Relaxed structures: ZrMoO4

One point defect at a time was put into ZrMoO4: Zr vacancy; Mo vacancy. The perfect cell has 24 atoms. Its lattice was held, and the atoms relaxed.

ZrMoO4 (Cmmm), spin-polarized, relaxed in r2SCAN:
{"group": "Cmmm", "cell": {"a": 6.709, "b": 6.742, "c": 3.229}, "sites": [["Mo", "2c", 0, 0.5, 0.5], ["O", "4h", 0.1993, 0, 0.5], ["O", "4i", 0, 0.3137, 0], ["Zr", "2a", 0, 0, 0]]}

ZrMoO4 (Cmmm), spin-polarized, relaxed in PBEsol:
{"group": "Cmmm", "cell": {"a": 6.684, "b": 6.711, "c": 3.212}, "sites": [["Mo", "2c", 0, 0.5, 0.5], ["O", "4h", 0.1999, 0, 0.5], ["O", "4i", 0, 0.3142, 0], ["Zr", "2a", 0, 0, 0]]}

A neutral Zr vacancy in ZrMoO4 (Cmmm), 24-atom cell, spin-polarized, relaxed in r2SCAN:
{"group": "Immm", "cell": {"a": 6.709, "b": 6.742, "c": 12.916}, "sites": [["Mo", "4j", 0, 0.5, 0.1194], ["Mo", "4j", 0, 0.5, 0.3761], ["O", "4g", 0, 0.3286, 0], ["O", "4h", 0, 0.3161, 0.5], ["O", "8l", 0, 0.3094, 0.2393], ["O", "8m", 0.2007, 0, 0.3761], ["O", "8m", 0.2322, 0, 0.1422], ["Zr", "2c", 0, 0, 0.5], ["Zr", "4i", 0, 0, 0.2441]]}

A neutral Zr vacancy in ZrMoO4 (Cmmm), 24-atom cell, spin-polarized, relaxed in PBEsol:
{"group": "Immm", "cell": {"a": 6.684, "b": 6.711, "c": 12.847}, "sites": [["Mo", "4j", 0, 0.5, 0.1191], ["Mo", "4j", 0, 0.5, 0.3758], ["O", "4g", 0, 0.3266, 0], ["O", "4h", 0, 0.3168, 0.5], ["O", "8l", 0, 0.31, 0.239], ["O", "8m", 0.2006, 0, 0.3763], ["O", "8m", 0.2314, 0, 0.1426], ["Zr", "2c", 0, 0, 0.5], ["Zr", "4i", 0, 0, 0.2451]]}

A neutral Mo vacancy in ZrMoO4 (Cmmm), 24-atom cell, spin-polarized, relaxed in r2SCAN:
{"group": "Immm", "cell": {"a": 6.709, "b": 6.742, "c": 12.916}, "sites": [["Mo", "2b", 0, 0.5, 0.5], ["Mo", "4j", 0, 0.5, 0.2445], ["O", "4e", 0.1988, 0, 0], ["O", "4f", 0.1915, 0, 0.5], ["O", "8l", 0, 0.3001, 0.1548], ["O", "8l", 0, 0.318, 0.374], ["O", "8m", 0.2109, 0, 0.2462], ["Zr", "4i", 0, 0, 0.1254], ["Zr", "4i", 0, 0, 0.3851]]}

A neutral Mo vacancy in ZrMoO4 (Cmmm), 24-atom cell, spin-polarized, relaxed in PBEsol:
{"group": "Immm", "cell": {"a": 6.684, "b": 6.711, "c": 12.847}, "sites": [["Mo", "2b", 0, 0.5, 0.5], ["Mo", "4j", 0, 0.5, 0.2448], ["O", "4e", 0.2014, 0, 0], ["O", "4f", 0.1923, 0, 0.5], ["O", "8l", 0, 0.2989, 0.1543], ["O", "8l", 0, 0.3188, 0.3754], ["O", "8m", 0.2098, 0, 0.247], ["Zr", "4i", 0, 0, 0.126], ["Zr", "4i", 0, 0, 0.3849]]}
